Magnetic moments of Co4AlSi4 (P4/mmm)

The starting structure is that of Ru4Al3B2 (P4/mmm), with Ru replaced by Co, the Al on one of its sites replaced by Si, and B replaced by Si.

VASP relaxed the atoms and the lattice in PBE, with PBE PAW potentials (Al, Si, Co), a 520 eV cutoff, Gaussian smearing of 0.1 eV and 3×3×10 k-points along the computed cell's own vectors. The spins are collinear and spin–orbit coupling is left out, so no moment has an orbital part. An atom's moment is the part within a sphere round it, so the atoms' moments needn't add up to the cell's. In a test, a search of spin orders like the one below ended with antiparallel spins for three in four known antiferromagnets, and with parallel ones for seven in eight ferromagnets.

Computing times, on virtual CPUs of a shared server
Method | k-points | Work | Runs | Total CPU time
PBE (VASP) | 3×3×10 | 1 cell of 18 atoms, relaxed | 5 | 66 min
A total includes any relaxation, mostly from another method's geometry, and further runs for band edges, spin states, other properties or references, whose cells and meshes can differ.

A machine-learned potential finds that the relaxed structure, once disturbed, distorts and gains about 175 meV per atom or more. The atoms moved far, or the cell changed much in shape, as it relaxed. So its bonds may not be those of the starting structure. The PBE formation energy is against the pure elements, each relaxed by the same method, and has no fitted corrections. In a test on known compounds, such values lay typically 0.05 eV per atom from measured enthalpies, and over 0.18 in one case of ten. It doesn't show whether the crystal is stable against other compounds.

The crystal is tetragonal, P4/mmm (No. 123), with a = 8.897 Å, c = 2.670 Å. These and the sites are of the conventional cell, and the computed one has 18 atoms.

Element | Site | Position | Spin moment in PBE (μB)
Al | 1b | 0, 0, 1/2 | 0.00
Al | 1d | 1/2, 1/2, 1/2 | 0.00
Si | 4k | 0.3085, 0.3085, 1/2 | 0.00
Si | 4m | 0, 0.3283, 1/2 | 0.00
Co | 4j | 0.1623, 0.1623, 0 | 0.01
Co | 4n | 0.1494, 1/2, 0 | 0.13

Property | Method and value
Net spin moment of the 18-atom cell | PBE gives 0.56 μB
Formation energy | PBE gives −0.242 eV/atom
Volume | PBE gives 11.74 Å³ per atom

In PBE the state given has parallel spins, and no gap or one of under 0.1 eV. Its spins started with sizes of 2.5 μB on Co. The crystal was first relaxed from a start with parallel spins, and two other patterns of signs were then tried at that geometry. The first state is the one given. The nearest other had no atom with a moment of 0.1 μB or more, with a net moment of 0.06 μB for this cell, and lay within 1 meV per atom of Co of it, above or below. So small a difference leaves the true order open. The relaxation kept the symmetry of the atoms and their starting spins. Any distortions of under 0.02 Å were then averaged out.